Relaxed structures: BaMg2AgZn

In BaMg2AgZn, one Ag atom in 9 was replaced by Cd or Au. All runs used one cell of 45 atoms, in which the atoms and the lattice relaxed.

BaMg2AgZn (I4mm), relaxed in r2SCAN:
{"group": "I4mm", "cell": {"a": 4.608, "c": 12.38}, "sites": [["Ag", "2a", 0, 0, 0.3855], ["Ba", "2a", 0, 0, 0.9998], ["Mg", "4b", 0, 0.5, 0.247], ["Zn", "2a", 0, 0, 0.6106]]}

BaMg2AgZn (I4mm), relaxed in PBEsol:
{"group": "I4mm", "cell": {"a": 4.56, "c": 12.194}, "sites": [["Ag", "2a", 0, 0, 0.3862], ["Ba", "2a", 0, 0, 0.0001], ["Mg", "4b", 0, 0.5, 0.2476], ["Zn", "2a", 0, 0, 0.6083]]}

BaMg2AgZn (I4mm), relaxed in r2SCAN+SOC:
{"group": "I4mm", "cell": {"a": 4.608, "c": 12.373}, "sites": [["Ag", "2a", 0, 0, 0.3854], ["Ba", "2a", 0, 0, 0.9998], ["Mg", "4b", 0, 0.5, 0.247], ["Zn", "2a", 0, 0, 0.6106]]}

BaMg2AgZn (I4mm), relaxed in HSE06:
{"group": "I4mm", "cell": {"a": 4.655, "c": 12.484}, "sites": [["Ag", "2a", 0, 0, 0.3847], ["Ba", "2a", 0, 0, 0.0004], ["Mg", "4b", 0, 0.5, 0.2475], ["Zn", "2a", 0, 0, 0.6097]]}

BaMg2AgZn (I4mm), relaxed in HISS:
{"group": "I4mm", "cell": {"a": 4.657, "c": 12.522}, "sites": [["Ag", "2a", 0, 0, 0.3856], ["Ba", "2a", 0, 0, 0.0007], ["Mg", "4b", 0, 0.5, 0.247], ["Zn", "2a", 0, 0, 0.6095]]}

Cd substituting for Ag in BaMg2AgZn (I4mm), 1 in 9, relaxed in r2SCAN:
{"group": "I4mm", "cell": {"a": 13.871, "c": 12.375}, "sites": [["Ag", "8c", 0.1669, 0.1669, 0.7822], ["Ag", "8d", 0, 0.3337, 0.2805], ["Ba", "2a", 0, 0, 0.668], ["Ba", "8c", 0.1685, 0.1685, 0.1658], ["Ba", "8d", 0, 0.3332, 0.6674], ["Cd", "2a", 0, 0, 0.2781], ["Mg", "4b", 0, 0.5, 0.4199], ["Mg", "8d", 0, 0.1673, 0.9202], ["Mg", "8d", 0, 0.1696, 0.4212], ["Mg", "16e", 0.1663, 0.3334, 0.4198], ["Zn", "2a", 0, 0, 0.0508], ["Zn", "8c", 0.1661, 0.1661, 0.5562], ["Zn", "8d", 0, 0.3336, 0.0557]]}

Cd substituting for Ag in BaMg2AgZn (I4mm), 1 in 9, relaxed in PBEsol:
{"group": "I4mm", "cell": {"a": 13.725, "c": 12.191}, "sites": [["Ag", "8c", 0.167, 0.167, 0.7813], ["Ag", "8d", 0, 0.3335, 0.2798], ["Ba", "2a", 0, 0, 0.6682], ["Ba", "8c", 0.1685, 0.1685, 0.1652], ["Ba", "8d", 0, 0.3334, 0.6673], ["Cd", "2a", 0, 0, 0.277], ["Mg", "4b", 0, 0.5, 0.4192], ["Mg", "8d", 0, 0.1674, 0.9193], ["Mg", "8d", 0, 0.1695, 0.4212], ["Mg", "16e", 0.1663, 0.3333, 0.4191], ["Zn", "2a", 0, 0, 0.0521], ["Zn", "8c", 0.1661, 0.1661, 0.5588], ["Zn", "8d", 0, 0.3336, 0.0579]]}

Cd substituting for Ag in BaMg2AgZn (I4mm), 1 in 9, relaxed in r2SCAN+SOC:
{"group": "I4mm", "cell": {"a": 13.869, "c": 12.368}, "sites": [["Ag", "8c", 0.1669, 0.1669, 0.7822], ["Ag", "8d", 0, 0.3337, 0.2805], ["Ba", "2a", 0, 0, 0.668], ["Ba", "8c", 0.1685, 0.1685, 0.1658], ["Ba", "8d", 0, 0.3332, 0.6674], ["Cd", "2a", 0, 0, 0.2782], ["Mg", "4b", 0, 0.5, 0.4198], ["Mg", "8d", 0, 0.1673, 0.9202], ["Mg", "8d", 0, 0.1696, 0.4211], ["Mg", "16e", 0.1663, 0.3335, 0.4197], ["Zn", "2a", 0, 0, 0.051], ["Zn", "8c", 0.1661, 0.1661, 0.5563], ["Zn", "8d", 0, 0.3336, 0.0558]]}

Cd substituting for Ag in BaMg2AgZn (I4mm), 1 in 9, relaxed in HSE06:
{"group": "I4mm", "cell": {"a": 14.003, "c": 12.49}, "sites": [["Ag", "8c", 0.1671, 0.1671, 0.7828], ["Ag", "8d", 0, 0.3337, 0.281], ["Ba", "2a", 0, 0, 0.6677], ["Ba", "8c", 0.1682, 0.1682, 0.1653], ["Ba", "8d", 0, 0.3332, 0.6668], ["Cd", "2a", 0, 0, 0.2784], ["Mg", "4b", 0, 0.5, 0.4193], ["Mg", "8d", 0, 0.1676, 0.9196], ["Mg", "8d", 0, 0.1693, 0.4206], ["Mg", "16e", 0.1661, 0.3333, 0.4193], ["Zn", "2a", 0, 0, 0.0513], ["Zn", "8c", 0.166, 0.166, 0.5574], ["Zn", "8d", 0, 0.3336, 0.0568]]}

Cd substituting for Ag in BaMg2AgZn (I4mm), 1 in 9, relaxed in HISS:
{"group": "I4mm", "cell": {"a": 14.017, "c": 12.511}, "sites": [["Ag", "8c", 0.1671, 0.1671, 0.7821], ["Ag", "8d", 0, 0.3337, 0.2801], ["Ba", "2a", 0, 0, 0.6676], ["Ba", "8c", 0.1682, 0.1682, 0.1651], ["Ba", "8d", 0, 0.3331, 0.6665], ["Cd", "2a", 0, 0, 0.2775], ["Mg", "4b", 0, 0.5, 0.4198], ["Mg", "8d", 0, 0.1675, 0.9203], ["Mg", "8d", 0, 0.169, 0.4206], ["Mg", "16e", 0.1661, 0.3333, 0.4198], ["Zn", "2a", 0, 0, 0.052], ["Zn", "8c", 0.1659, 0.1659, 0.5574], ["Zn", "8d", 0, 0.3336, 0.0568]]}

Au substituting for Ag in BaMg2AgZn (I4mm), 1 in 9, relaxed in r2SCAN:
{"group": "I4mm", "cell": {"a": 13.813, "c": 12.358}, "sites": [["Ag", "8c", 0.1664, 0.1664, 0.7811], ["Ag", "8d", 0, 0.3339, 0.2815], ["Au", "2a", 0, 0, 0.2843], ["Ba", "2a", 0, 0, 0.6661], ["Ba", "8c", 0.1658, 0.1658, 0.1679], ["Ba", "8d", 0, 0.3329, 0.6663], ["Mg", "4b", 0, 0.5, 0.4199], ["Mg", "8d", 0, 0.1647, 0.4173], ["Mg", "8d", 0, 0.1661, 0.9204], ["Mg", "16e", 0.1666, 0.3331, 0.9197], ["Zn", "2a", 0, 0, 0.0605], ["Zn", "8c", 0.1666, 0.1666, 0.5554], ["Zn", "8d", 0, 0.3331, 0.056]]}

Au substituting for Ag in BaMg2AgZn (I4mm), 1 in 9, relaxed in PBEsol:
{"group": "I4mm", "cell": {"a": 13.67, "c": 12.178}, "sites": [["Ag", "8c", 0.1665, 0.1665, 0.7802], ["Ag", "8d", 0, 0.3339, 0.2807], ["Au", "2a", 0, 0, 0.2823], ["Ba", "2a", 0, 0, 0.6659], ["Ba", "8c", 0.1656, 0.1656, 0.1676], ["Ba", "8d", 0, 0.333, 0.6662], ["Mg", "4b", 0, 0.5, 0.4194], ["Mg", "8d", 0, 0.1651, 0.4172], ["Mg", "8d", 0, 0.1663, 0.9195], ["Mg", "16e", 0.1666, 0.3331, 0.9191], ["Zn", "2a", 0, 0, 0.0614], ["Zn", "8c", 0.1666, 0.1666, 0.5579], ["Zn", "8d", 0, 0.3332, 0.0584]]}

Au substituting for Ag in BaMg2AgZn (I4mm), 1 in 9, relaxed in r2SCAN+SOC:
{"group": "I4mm", "cell": {"a": 13.812, "c": 12.345}, "sites": [["Ag", "8c", 0.1663, 0.1663, 0.7811], ["Ag", "8d", 0, 0.3342, 0.2815], ["Au", "2a", 0, 0, 0.2844], ["Ba", "2a", 0, 0, 0.6658], ["Ba", "8c", 0.1657, 0.1657, 0.1681], ["Ba", "8d", 0, 0.3326, 0.6663], ["Mg", "4b", 0, 0.5, 0.42], ["Mg", "8d", 0, 0.1643, 0.4166], ["Mg", "8d", 0, 0.1659, 0.9206], ["Mg", "16e", 0.1665, 0.3331, 0.9196], ["Zn", "2a", 0, 0, 0.0622], ["Zn", "8c", 0.1665, 0.1665, 0.5554], ["Zn", "8d", 0, 0.3331, 0.0561]]}

Au substituting for Ag in BaMg2AgZn (I4mm), 1 in 9, relaxed in HSE06:
{"group": "I4mm", "cell": {"a": 13.945, "c": 12.469}, "sites": [["Ag", "8c", 0.1664, 0.1664, 0.7817], ["Ag", "8d", 0, 0.3339, 0.2821], ["Au", "2a", 0, 0, 0.2841], ["Ba", "2a", 0, 0, 0.6656], ["Ba", "8c", 0.1657, 0.1657, 0.1675], ["Ba", "8d", 0, 0.3329, 0.6657], ["Mg", "4b", 0, 0.5, 0.4194], ["Mg", "8d", 0, 0.1643, 0.4163], ["Mg", "8d", 0, 0.166, 0.9199], ["Mg", "16e", 0.1666, 0.3331, 0.9191], ["Zn", "2a", 0, 0, 0.0623], ["Zn", "8c", 0.1665, 0.1665, 0.5565], ["Zn", "8d", 0, 0.3331, 0.0572]]}

Au substituting for Ag in BaMg2AgZn (I4mm), 1 in 9, relaxed in HISS:
{"group": "I4mm", "cell": {"a": 13.959, "c": 12.489}, "sites": [["Ag", "8c", 0.1664, 0.1664, 0.7808], ["Ag", "8d", 0, 0.3341, 0.2813], ["Au", "2a", 0, 0, 0.2837], ["Ba", "2a", 0, 0, 0.6653], ["Ba", "8c", 0.1657, 0.1657, 0.1674], ["Ba", "8d", 0, 0.3329, 0.6654], ["Mg", "4b", 0, 0.5, 0.4199], ["Mg", "8d", 0, 0.1641, 0.4165], ["Mg", "8d", 0, 0.1659, 0.9205], ["Mg", "16e", 0.1665, 0.3331, 0.9196], ["Zn", "2a", 0, 0, 0.0634], ["Zn", "8c", 0.1665, 0.1665, 0.5565], ["Zn", "8d", 0, 0.3331, 0.0573]]}
